Relaxed structures: Li8IrO6

The amount of Pb in Li8IrO6 was varied, by putting it in place of one Li atom (4-fold site) in cells of 30 and 15 atoms. In each cell the atoms and the lattice relaxed.

Li8IrO6 (R-3), spin-polarized, relaxed in r2SCAN:
{"group": "R-3", "cell": {"a": 5.387, "c": 14.913}, "sites": [["Ir", "3a", 0, 0, 0], ["Li", "6c", 0, 0, 0.3414], ["Li", "18f", 0.0159, 0.6483, 0.8827], ["O", "18f", 0.0106, 0.6947, 0.08]]}

Pb substituting for Li (4-fold site) in Li8IrO6 (R-3), 6.25% Pb, spin-polarized, relaxed in r2SCAN (doubtful: the result may have an error that comes from the set-up or the analysis):
30
Lattice="-2.6459 4.6249 -0.2272 2.6674 4.6359 -0.4427 0.3782 -2.4112 -12.3931" pbc="T T T"
Ir 0.185 6.483 -12.444
Li 0.122 3.422 -12.249
Li 0.217 0.281 -11.939
O 1.084 5.159 -11.178
O 1.236 1.922 -10.95
O -1.6 3.418 -10.933
Li 1.925 3.625 -10.527
Li -0.65 4.946 -10.504
Li -0.505 2.026 -10.323
Li 1.202 5.332 -9.131
Li -1.529 3.579 -8.952
Li 1.292 2.036 -8.9
O 2.04 3.718 -8.502
O -0.534 5.133 -8.469
O -0.48 2.205 -8.234
Li 0.378 7.047 -7.497
Li 0.343 0.571 -7.154
Ir 0.425 3.784 -7.202
O 1.369 5.308 -6.053
O -1.242 3.864 -5.877
O 1.39 2.483 -5.825
Li -0.432 5.524 -5.645
Li -0.413 2.27 -5.402
Pb 2.419 4.005 -4.624
Li 0.677 7.125 -1.698
Li 0.487 4.115 -1.468
Li 0.644 1.154 -1.3
O 1.558 5.616 -1.059
O 1.557 2.695 -0.874
O -1.255 4.183 -0.839

Pb substituting for Li (4-fold site) in Li8IrO6 (R-3), 6.25% Pb, spin-polarized, relaxed in PBEsol (doubtful: the result may have an error that comes from the set-up or the analysis):
30
Lattice="-2.657 4.6061 -0.2289 2.6556 4.6051 -0.42 0.3378 -2.4075 -12.1204" pbc="T T T"
Ir 0.15 6.454 -12.232
Li 0.151 3.385 -12.044
Li 0.151 0.308 -11.731
O 1.048 5.119 -10.955
O 1.194 1.905 -10.74
O -1.657 3.385 -10.739
Li 1.872 3.596 -10.302
Li -0.693 4.91 -10.318
Li -0.54 2.015 -10.122
Li 1.145 5.297 -8.907
Li 1.248 1.992 -8.683
Li -1.594 3.552 -8.733
O 1.971 3.68 -8.267
O -0.586 5.085 -8.241
O -0.523 2.191 -8.027
Li 0.295 6.986 -7.245
Ir 0.362 3.745 -6.978
Li 0.294 0.554 -6.91
O 1.292 5.231 -5.843
O -1.294 3.821 -5.706
O 1.32 2.459 -5.641
Li -0.504 5.486 -5.379
Li -0.478 2.232 -5.152
Pb 2.37 3.954 -4.361
Li 0.712 7.103 -1.777
Li 0.504 4.116 -1.551
Li 0.688 1.179 -1.359
O 1.579 5.609 -1.121
O 1.606 2.722 -0.915
O -1.22 4.188 -0.905

Pb substituting for Li (4-fold site) in Li8IrO6 (R-3), 12.5% Pb, spin-polarized, relaxed in r2SCAN:
15
Lattice="-3.7068 5.0253 -0.1242 2.8113 4.4759 -0.275 3.5834 -1.6612 -5.1194" pbc="T T T"
O 4.662 2.784 -4.549
O 0.629 1.778 -4.288
O 0.651 4.824 -4.19
Pb 2.311 3.335 -3.588
Li 1.582 6.374 -3.528
Li 2.581 -0.357 -3.191
Li 0.815 1.425 -2.216
O 1.888 6.128 -1.6
O 1.646 3.038 -1.517
O -1.687 5.064 -1.472
Li 0.436 4.941 -1.224
Li -1.964 3.243 -0.904
Ir 2.781 4.487 -0.509
Li -1.391 6.734 -0.505
Li 0.292 2.743 -0.229

Pb substituting for Li (4-fold site) in Li8IrO6 (R-3), 12.5% Pb, spin-polarized, relaxed in PBEsol:
15
Lattice="-3.7132 5.0275 -0.1493 2.7992 4.4669 -0.2694 3.5605 -1.6568 -5.0747" pbc="T T T"
O 4.627 2.786 -4.509
O 3.393 6.269 -4.546
O 0.621 4.816 -4.17
Pb 2.31 3.348 -3.579
Li 1.557 6.372 -3.513
Li 2.566 -0.354 -3.154
Li 0.803 1.433 -2.217
O 1.873 6.113 -1.586
O 1.637 3.043 -1.503
O -1.717 5.063 -1.472
Li 0.431 4.919 -1.231
Li -1.974 3.239 -0.913
Ir 2.771 4.479 -0.505
Li -1.41 6.735 -0.531
Li 0.276 2.727 -0.218
